Triclinic Cd2Zn3Te2O3 from first principles

This crystal was derived from Mg2Zn3O5 (C2; itself made from ZnO by substitution) by replacing 40% of the O by S in an ordered pattern, then replacing S by Te, then replacing Mg by Cd.

How was it computed?
Our DFT code relaxed the cell in HSE06, with our DFT code's soft PAW datasets, plane waves to 420 eV, Gaussian smearing of 0.02 eV. A copy was also relaxed with r2SCAN (our DFT code).

Computing times, on virtual CPUs of a shared AMD EPYC server
Method | k-points | One run
HSE06 (our DFT code) | 6×6×5 | 96 s on 6 CPUs
r2SCAN (our DFT code) | 6×6×5 | 2.7 min on 1 CPU
r2SCAN+D3(BJ)-ATM (our DFT code) | 6×6×5 | 1.9 min on 1 CPU
DD-r2SCANH (our DFT code) | 4×4×3 | 90 s on 2 CPUs
One run is the wall time to compute the 10-atom cell from scratch, at fixed geometry with those k-points, plus any analysis of its bands, orbitals and charges, which differs between methods. One run of DD-r2SCANH (our DFT code) leaves out the run for its permittivity.

Spin-orbit coupling is left out of the properties listed below, though the crystal holds Te.

What does the calculation predict?
Property | Method and value
Band gap (eV) | HSE06 gives 0.86, r2SCAN gives 0.43
Formation energy (eV/atom) | HSE06 gives −0.876, r2SCAN gives −0.940
Volume per atom (Å³) | HSE06 gives 18.86, r2SCAN gives 18.73
Harmonic-mean electron mass (m_e) | r2SCAN gives 0.097

In HSE06 the gap is indirect. Local-orbital LDA in the program GPAW disagrees on the band gap, giving 0.00 eV. LDA in the program VASP disagrees on the band gap, giving 0.00 eV. The machine-learned potential SevenNet-0+D3(BJ) has no result, as it relaxes the parent to another structure.

What is known of its stability?
At 0 K, PBEsol in our DFT code finds no imaginary vibration at the zone centre.

Where are the atoms?
Triclinic, P1 (No. 1), with a = 5.637 Å, b = 6.187 Å, c = 6.428 Å, α = 86.6°, β = 67.7°, γ = 66.2°
Te (0.829, 0.630, 0.807), (0.667, 0.180, 0.540)
O (0.098, 0.987, 0.005), (0.259, 0.384, 0.209), (0.405, 0.819, 0.399)
Cd (0.710, 0.242, 0.960), (0.902, 0.725, 0.191)
Zn (0.196, 0.086, 0.246), (0.305, 0.544, 0.442), (0.380, 0.901, 0.701)